Relaxed structures: Pt2Cu4Al

In Pt2Cu4Al, a fraction x of the Pt atoms was replaced by Co. Every composition used one cell of 14 atoms with 4 of these sites, and the atoms and the lattice relaxed.

Pt2Cu4Al (Cm), relaxed in PBEsol:
{"group": "Cm", "cell": {"a": 4.691, "b": 2.701, "c": 14.522, "beta": 96.15}, "sites": [["Al", "2a", 0.2899, 0, 0.8694], ["Cu", "2a", 0.0025, 0, 0.0072], ["Cu", "2a", 0.1376, 0, 0.4132], ["Cu", "2a", 0.2148, 0.5, 0.1439], ["Cu", "2a", 0.4266, 0, 0.279], ["Pt", "2a", 0.0761, 0.5, 0.7282], ["Pt", "2a", 0.3526, 0.5, 0.5591]]}

Pt2Cu4Al (Cm), relaxed in HSE06:
{"group": "Cm", "cell": {"a": 4.722, "b": 2.732, "c": 14.743, "beta": 96.14}, "sites": [["Al", "2a", 0.2896, 0, 0.8667], ["Cu", "2a", 0.0023, 0, 0.0043], ["Cu", "2a", 0.138, 0, 0.4158], ["Cu", "2a", 0.2143, 0.5, 0.1423], ["Cu", "2a", 0.4265, 0, 0.2794], ["Pt", "2a", 0.0768, 0.5, 0.73], ["Pt", "2a", 0.3526, 0.5, 0.5615]]}

CoPt3Cu8Al2 (Pm), spin-polarized, relaxed in HSE06 (doubtful):
{"group": "Pm", "cell": {"a": 4.691, "b": 2.762, "c": 14.596, "beta": 96.42}, "sites": [["Al", "1a", 0.2918, 0, 0.8657], ["Al", "1b", 0.7905, 0.5, 0.8634], ["Co", "1a", 0.8555, 0, 0.5679], ["Cu", "1a", 0.0038, 0, 0.0037], ["Cu", "1a", 0.1299, 0, 0.4182], ["Cu", "1a", 0.4244, 0, 0.2805], ["Cu", "1a", 0.7134, 0, 0.1432], ["Cu", "1b", 0.2131, 0.5, 0.1429], ["Cu", "1b", 0.5056, 0.5, 0.004], ["Cu", "1b", 0.6389, 0.5, 0.4183], ["Cu", "1b", 0.9237, 0.5, 0.281], ["Pt", "1a", 0.5763, 0, 0.7256], ["Pt", "1b", 0.08, 0.5, 0.7253], ["Pt", "1b", 0.3529, 0.5, 0.5602]]}

Co2Cu4Al (Cm), spin-polarized, relaxed in PBEsol:
{"group": "Cm", "cell": {"a": 4.433, "b": 2.554, "c": 14.255, "beta": 95.86}, "sites": [["Al", "2a", 0.284, 0, 0.8506], ["Co", "2a", 0.0701, 0.5, 0.7095], ["Co", "2a", 0.3591, 0.5, 0.5764], ["Cu", "2a", 0.1439, 0, 0.432], ["Cu", "2a", 0.2142, 0.5, 0.1442], ["Cu", "2a", 0.429, 0, 0.2881], ["Cu", "2a", 0.4996, 0.5, 0.9991]]}
